Relaxed structures: Co2PdNi4

In Co2PdNi4, a fraction x of the Pd atoms was replaced by Pt. Every composition used one cell of 14 atoms with 2 of these sites, and the atoms and the lattice relaxed.

Co2PdNi4 (C2/m), spin-polarized, relaxed in PBE (VASP):
{"group": "C2/m", "cell": {"a": 4.425, "b": 2.555, "c": 14.513, "beta": 95.81}, "sites": [["Co", "4i", 0.2182, 0, 0.6543], ["Ni", "4i", 0.0698, 0, 0.2092], ["Ni", "4i", 0.1436, 0.5, 0.9307], ["Pd", "2d", 0, 0.5, 0.5]]}

Co2PtNi4 (C2/m), spin-polarized, relaxed in PBE (VASP):
{"group": "C2/m", "cell": {"a": 4.464, "b": 2.577, "c": 14.487, "beta": 95.85}, "sites": [["Co", "4i", 0.2185, 0, 0.6553], ["Ni", "4i", 0.0696, 0, 0.2086], ["Ni", "4i", 0.1437, 0.5, 0.9309], ["Pt", "2d", 0, 0.5, 0.5]]}
